Orthorhombic Cd3HgS2Se2 from first principles

The starting structure is that of CdS (F-43m), with 1/4 of the Cd replaced by Hg and 1/2 of the S replaced by Se in one ordered arrangement.

How was it computed?
Structure relaxed by PBE in the program VASP. Also run on that structure: the hybrid HSE06@PBE (GPAW) and r2SCAN (VASP). Relaxed separately: the machine-learned potential PET-OMat-S.

Computing times, on virtual CPUs of a shared server
Method | k-points | One run
PBE (VASP) | 6×3×4 | not given
r2SCAN (VASP) | 6×3×4 | not given
HSE06@PBE (GPAW) | 3×2×2 | 1.8 min on 2 CPUs
PET-OMat-S | n/a | under 1 s on 1 CPU
One run is the wall time to compute the 8-atom cell from scratch, at fixed geometry with those k-points, plus any analysis of its bands, orbitals and charges, which differs between methods.

Spin-orbit coupling is left out of the properties listed below, though the crystal holds Hg. The formation energy's elemental references include the S8 molecule.

What does the calculation predict?
Band gap (eV): PBE gives 0.27, HSE06@PBE gives 1.08, r2SCAN gives 0.65
Formation energy (eV/atom): PBE gives −0.503, PET-OMat-S gives −0.509
Volume per atom (Å³): PBE gives 28.14, PET-OMat-S gives 28.19
Bulk modulus (GPa): PET-OMat-S gives 48

The PBE gap is so narrow that the bands may be crossed or inverted.

What is known of its stability?
At 0 K, PET-OMat-S finds no imaginary vibration in a supercell of 32 atoms.

Where are the atoms?
{"space_group": "Pmm2 (No. 25)", "abc_angstrom": [4.304, 8.604, 6.079], "angles": [90, 90, 90], "sites": [["S", "2g", 0, 0.252, 0.7478], ["Se", "1c", 0.5, 0, 0.2544], ["Se", "1d", 0.5, 0.5, 0.2486], ["Cd", "2h", 0.5, 0.2515, 0.5123], ["Cd", "1b", 0, 0.5, 0.9883], ["Hg", "1a", 0, 0, 0.9885]]}

Cd has 2 S at 2.58 to 2.59 and 2 Se at 2.67 Å; Hg has 2 S at 2.62 and 2 Se at 2.69 Å.